Relaxed structures: Ta3NbV6Si6

The amount of Pb in Ta3NbV6Si6 was varied, by putting it in place of one V atom (14-fold site) in cells of 32 and 16 atoms. In each cell the atoms and the lattice relaxed.

Ta3NbV6Si6 (Amm2), relaxed in PBEsol (our DFT code):
{"group": "Amm2", "cell": {"a": 4.869, "b": 12.852, "c": 7.083}, "sites": [["Nb", "2b", 0.5, 0, 0.201], ["Si", "2a", 0, 0, 0.4126], ["Si", "2b", 0.5, 0, 0.6037], ["Si", "4d", 0, 0.2013, 0.7991], ["Si", "4e", 0.5, 0.2039, 0.1981], ["Ta", "2a", 0, 0, 0.7875], ["Ta", "4d", 0, 0.1245, 0.1259], ["V", "4e", 0.5, 0.1283, 0.8748], ["V", "8f", 0.2505, 0.165, 0.4999]]}

Ta3NbV6Si6 (Amm2), relaxed in vdW-DF2 (VASP):
{"group": "Amm2", "cell": {"a": 5.008, "b": 13.146, "c": 7.251}, "sites": [["Nb", "2b", 0.5, 0, 0.1959], ["Si", "2a", 0, 0, 0.4117], ["Si", "2b", 0.5, 0, 0.6062], ["Si", "4d", 0, 0.2006, 0.7997], ["Si", "4e", 0.5, 0.2036, 0.198], ["Ta", "2a", 0, 0, 0.7872], ["Ta", "4d", 0, 0.125, 0.1266], ["V", "4e", 0.5, 0.1283, 0.8754], ["V", "8f", 0.2508, 0.165, 0.4999]]}

Ta3NbV6Si6 (Amm2), relaxed in r2SCAN+SOC (our DFT code):
{"group": "Amm2", "cell": {"a": 4.888, "b": 12.903, "c": 7.112}, "sites": [["Nb", "2b", 0.5, 0, 0.2004], ["Si", "2a", 0, 0, 0.4121], ["Si", "2b", 0.5, 0, 0.6036], ["Si", "4d", 0, 0.2011, 0.7993], ["Si", "4e", 0.5, 0.204, 0.1985], ["Ta", "2a", 0, 0, 0.7867], ["Ta", "4d", 0, 0.125, 0.1261], ["V", "4e", 0.5, 0.1286, 0.8751], ["V", "8f", 0.2503, 0.1651, 0.4998]]}

Ta3NbV6Si6 (Amm2), relaxed in HSE06 (our DFT code):
{"group": "Amm2", "cell": {"a": 4.873, "b": 12.87, "c": 7.091}, "sites": [["Nb", "2b", 0.5, 0, 0.1916], ["Si", "2a", 0, 0, 0.4127], ["Si", "2b", 0.5, 0, 0.6044], ["Si", "4d", 0, 0.2007, 0.7994], ["Si", "4e", 0.5, 0.2046, 0.1997], ["Ta", "2a", 0, 0, 0.7862], ["Ta", "4d", 0, 0.1253, 0.1269], ["V", "4e", 0.5, 0.1283, 0.8776], ["V", "8f", 0.2502, 0.165, 0.4995]]}

Pb substituting for V (14-fold site) in Ta3NbV6Si6 (Amm2), 8.33% Pb, relaxed in r2SCAN (our DFT code):
32
Lattice="0 0.0799 -7.2865 -4.9298 6.4443 -3.7154 4.9298 6.4443 -3.7154" pbc="T T T"
Si 2.465 9.123 -12.422
Ta 0.008 8.122 -11.917
V -1.231 10.822 -11.053
V 1.238 10.797 -11.028
Pb -2.465 7.873 -10.231
V 2.465 8.126 -10.062
V 2.465 4.964 -10.022
Si 0.182 9.125 -9.543
Ta 0.093 6.501 -9.329
Ta 4.837 6.501 -9.329
Ta 0.015 11.368 -8.272
Ta -0.008 1.678 -8.202
Si -2.465 6.391 -8.059
Si 2.465 6.509 -8.09
V -1.227 8.599 -7.433
V 1.244 8.622 -7.351
V -1.238 4.352 -7.313
V 1.231 4.377 -7.337
Si 0.01 6.478 -6.679
Si 4.92 6.478 -6.679
Si -0.02 10.29 -5.934
Si -0.182 2.681 -5.827
Nb -2.465 6.444 -5.524
Nb 2.465 6.512 -5.446
Si -2.465 9.155 -5.329
Si -2.465 3.869 -5.111
Si 2.465 3.966 -5.074
Ta -0.015 4.923 -4.556
V 1.227 2.154 -3.718
V -1.244 2.178 -3.636
V -2.465 4.673 -2.751
Si 0.02 3.846 -2.218

Pb substituting for V (14-fold site) in Ta3NbV6Si6 (Amm2), 8.33% Pb, relaxed in PBEsol (our DFT code):
32
Lattice="0 0.0752 -7.2611 -4.9095 6.4085 -3.6987 4.9095 6.4085 -3.6987" pbc="T T T"
Si 2.455 9.07 -12.375
Ta 0.012 8.067 -11.865
V 1.232 10.734 -10.984
V -1.227 10.761 -11.009
Pb -2.455 7.808 -10.199
V 2.455 4.937 -9.996
V 2.455 8.08 -10.031
Si 0.173 9.075 -9.501
Ta 0.086 6.463 -9.288
Ta 4.823 6.463 -9.288
Ta -0.012 1.658 -8.166
Ta 0.01 11.31 -8.234
Si 2.455 6.471 -8.067
Si -2.455 6.352 -8.023
V -1.224 8.55 -7.397
V -1.232 4.326 -7.285
V 1.227 4.353 -7.31
V 1.24 8.571 -7.319
Si 0.008 6.441 -6.651
Si 4.901 6.441 -6.651
Si -0.017 10.232 -5.905
Si -0.173 2.666 -5.802
Nb -2.455 6.405 -5.502
Nb 2.455 6.472 -5.429
Si -2.455 9.104 -5.306
Si -2.455 3.846 -5.089
Si 2.455 3.936 -5.06
Ta -0.01 4.902 -4.535
V 1.224 2.141 -3.699
V -1.24 2.163 -3.62
V -2.455 4.653 -2.742
Si 0.017 3.824 -2.207

Pb substituting for V (14-fold site) in Ta3NbV6Si6 (Amm2), 8.33% Pb, relaxed in vdW-DF2 (VASP):
32
Lattice="0 0.0883 -7.4571 -5.0648 6.5625 -3.8085 5.0648 6.5625 -3.8085" pbc="T T T"
Si 2.532 9.284 -12.701
Ta 0.033 8.272 -12.199
V -1.263 11.032 -11.328
V 1.269 10.996 -11.29
Pb -2.532 7.958 -10.514
V 2.532 5.08 -10.262
V 2.532 8.288 -10.286
Si 0.191 9.292 -9.772
Ta 0.132 6.624 -9.535
Ta 4.932 6.624 -9.535
Ta 0.019 11.597 -8.469
Ta -0.033 1.71 -8.39
Si -2.532 6.494 -8.276
Si 2.532 6.638 -8.296
V -1.258 8.759 -7.612
V -1.269 4.434 -7.482
V 1.263 4.47 -7.519
V 1.281 8.787 -7.526
Si 0.01 6.6 -6.828
Si 5.055 6.6 -6.828
Si -0.017 10.486 -6.088
Si -0.191 2.73 -5.963
Nb -2.532 6.563 -5.71
Nb 2.532 6.634 -5.617
Si -2.532 9.337 -5.474
Si -2.532 3.961 -5.222
Si 2.532 4.056 -5.188
Ta -0.019 5.034 -4.66
V 1.258 2.196 -3.803
V -1.281 2.224 -3.717
V -2.532 4.731 -2.815
Si 0.017 3.923 -2.279

Pb substituting for V (14-fold site) in Ta3NbV6Si6 (Amm2), 8.33% Pb, relaxed in r2SCAN+SOC (our DFT code):
32
Lattice="0 0.0796 -7.2835 -4.9291 6.4422 -3.7136 4.9291 6.4422 -3.7136" pbc="T T T"
Si 2.465 9.121 -12.418
Ta 0.005 8.121 -11.91
V -1.229 10.819 -11.049
V 1.237 10.795 -11.025
Pb -2.465 7.854 -10.227
V 2.465 8.121 -10.059
V 2.465 4.961 -10.018
Si 0.184 9.123 -9.54
Ta 0.093 6.5 -9.322
Ta 4.836 6.5 -9.322
Ta 0.014 11.363 -8.269
Ta -0.005 1.678 -8.196
Si -2.465 6.39 -8.053
Si 2.465 6.506 -8.085
V -1.227 8.597 -7.431
V -1.237 4.353 -7.311
V 1.229 4.376 -7.335
V 1.243 8.619 -7.348
Si 0.011 6.476 -6.674
Si 4.919 6.476 -6.674
Si -0.017 10.288 -5.932
Si -0.184 2.681 -5.826
Nb -2.465 6.441 -5.52
Nb 2.465 6.512 -5.44
Si -2.465 9.15 -5.324
Si -2.465 3.867 -5.11
Si 2.465 3.965 -5.074
Ta -0.014 4.921 -4.555
V 1.227 2.155 -3.717
V -1.243 2.177 -3.634
V -2.465 4.674 -2.751
Si 0.017 3.846 -2.218

Pb substituting for V (14-fold site) in Ta3NbV6Si6 (Amm2), 8.33% Pb, relaxed in HSE06 (our DFT code):
32
Lattice="0 0.0876 -7.2708 -4.9046 6.4361 -3.7143 4.9046 6.4361 -3.7143" pbc="T T T"
Si 2.452 9.101 -12.388
V -1.227 10.814 -11.04
V 1.236 10.785 -11.014
Pb -2.452 7.853 -10.235
V 2.452 4.967 -9.98
V 2.452 8.12 -10.002
Si 0.171 9.121 -9.533
Ta 0.128 6.503 -9.333
Ta 4.777 6.503 -9.333
Ta 0.026 11.369 -8.258
Si -2.452 6.38 -8.082
Si 2.452 6.504 -8.055
V -1.22 8.588 -7.426
V -1.236 4.349 -7.3
V 1.227 4.378 -7.326
V 1.241 8.625 -7.346
Si 0.016 6.471 -6.675
Si 4.889 6.471 -6.675
Si -0.026 10.278 -5.933
Si -0.171 2.685 -5.818
Nb -2.452 6.449 -5.558
Nb 2.452 6.5 -5.442
Si -2.452 9.145 -5.331
Si -2.452 3.889 -5.1
Si 2.452 3.959 -5.062
Ta 0 8.025 -4.634
Ta -0.026 4.933 -4.544
V 1.22 2.151 -3.711
V -1.241 2.189 -3.631
V -2.452 4.645 -2.743
Si 0.026 3.842 -2.219
Ta 0 1.589 -0.92

Pb substituting for V (14-fold site) in Ta3NbV6Si6 (Amm2), 16.7% Pb, relaxed in r2SCAN (our DFT code):
16
Lattice="-4.9422 0 0 0 0.1488 -7.4753 0 -6.3114 -3.6023" pbc="T T T"
Pb -2.471 -4.966 -10.372
Ta 0 -6.185 -9.24
Si -2.471 -2.345 -8.85
Ta 0 -1.337 -8.305
V -3.701 -4.103 -7.368
V -1.241 -4.103 -7.368
Si 0 -6.244 -6.597
V -2.471 -1.531 -6.463
Si 0 -2.423 -5.927
Nb -2.471 -6.267 -5.512
Si -2.471 -3.611 -5.225
Ta 0 -4.656 -4.549
Si -2.471 0.04 -4.436
V -3.701 -2.021 -3.689
V -1.241 -2.021 -3.689
Si 0 -3.69 -2.11

Pb substituting for V (14-fold site) in Ta3NbV6Si6 (Amm2), 16.7% Pb, relaxed in PBEsol (our DFT code):
16
Lattice="-4.9192 0 0 0 0.1396 -7.4451 0 -6.2884 -3.5951" pbc="T T T"
Pb -2.46 -4.964 -10.345
Ta 0 -6.164 -9.211
Si -2.46 -2.35 -8.818
Ta 0 -1.335 -8.271
V -3.682 -4.094 -7.338
V -1.238 -4.094 -7.338
Si 0 -6.224 -6.576
V -2.46 -1.529 -6.447
Si 0 -2.418 -5.904
Nb -2.46 -6.25 -5.498
Si -2.46 -3.6 -5.211
Ta 0 -4.646 -4.531
Si -2.46 0.033 -4.419
V -3.682 -2.015 -3.677
V -1.237 -2.015 -3.677
Si 0 -3.673 -2.101

Pb substituting for V (14-fold site) in Ta3NbV6Si6 (Amm2), 16.7% Pb, relaxed in vdW-DF2 (VASP):
16
Lattice="-5.0787 0 0 0 0.1668 -7.6939 0 -6.4214 -3.6946" pbc="T T T"
Pb -2.539 -5.107 -10.716
Si 0 -3.59 -9.854
Ta 0 -6.273 -9.442
Si -2.539 -2.355 -9.082
Ta 0 -1.331 -8.535
V -3.802 -4.158 -7.56
V -1.277 -4.158 -7.56
Si 0 -6.347 -6.744
V -2.539 -1.575 -6.638
Si 0 -2.432 -6.108
Si -2.539 -3.676 -5.369
Ta 0 -4.705 -4.685
Si -2.539 0.051 -4.589
V -3.803 -2.045 -3.796
V -1.276 -2.045 -3.796
Nb -2.539 0.044 -2.021

Pb substituting for V (14-fold site) in Ta3NbV6Si6 (Amm2), 16.7% Pb, relaxed in r2SCAN+SOC (our DFT code):
16
Lattice="-4.9356 0 0 0 0.1389 -7.4866 0 -6.3118 -3.6161" pbc="T T T"
Pb -2.468 -5.035 -10.427
Ta 0 -6.182 -9.257
Si -2.468 -2.364 -8.873
Ta 0 -1.34 -8.315
V -3.695 -4.104 -7.373
V -1.24 -4.104 -7.373
Si 0 -6.241 -6.61
V -2.468 -1.549 -6.477
Si 0 -2.422 -5.935
Nb -2.468 -6.272 -5.546
Si -2.468 -3.617 -5.225
Ta 0 -4.659 -4.551
Si -2.468 0.047 -4.452
V -3.696 -2.015 -3.701
V -1.24 -2.015 -3.701
Si 0 -3.683 -2.112

Pb substituting for V (14-fold site) in Ta3NbV6Si6 (Amm2), 16.7% Pb, relaxed in HSE06 (our DFT code):
16
Lattice="-4.9187 0 0 0 0.1401 -7.4896 0 -6.2826 -3.616" pbc="T T T"
Pb -2.459 -5.031 -10.457
Si 0 -3.527 -9.595
Ta 0 -6.146 -9.255
Si -2.459 -2.355 -8.873
Ta 0 -1.326 -8.31
V -3.686 -4.077 -7.365
V -1.233 -4.077 -7.365
Si 0 -6.211 -6.606
V -2.459 -1.553 -6.473
Si 0 -2.404 -5.936
Si -2.459 -3.604 -5.22
Ta 0 -4.638 -4.546
Si -2.459 0.057 -4.468
V -3.685 -2.003 -3.7
V -1.233 -2.003 -3.7
Nb -2.459 0.034 -1.954
